Relaxed structures: Fe3Co2Ni

In Fe3Co2Ni, a fraction x of the Ni atoms was replaced by Pt. Every composition used one cell of 12 atoms with 2 of these sites, and the atoms and the lattice relaxed.

Fe3Co2Ni (P2/m), spin-polarized, relaxed in PBE:
{"group": "P2/m", "cell": {"a": 3.928, "b": 3.001, "c": 6.195, "beta": 108.4}, "sites": [["Co", "2n", 0.3353, 0.5, 0.6708], ["Fe", "1d", 0.5, 0, 0], ["Fe", "2m", 0.168, 0, 0.3358], ["Ni", "1b", 0, 0.5, 0]]}

Fe3Co2Pt (P2/m), spin-polarized, relaxed in PBE:
{"group": "P2/m", "cell": {"a": 3.949, "b": 3.252, "c": 6.159, "beta": 108.64}, "sites": [["Co", "2n", 0.335, 0.5, 0.6697], ["Fe", "1d", 0.5, 0, 0], ["Fe", "2m", 0.175, 0, 0.3502], ["Pt", "1b", 0, 0.5, 0]]}
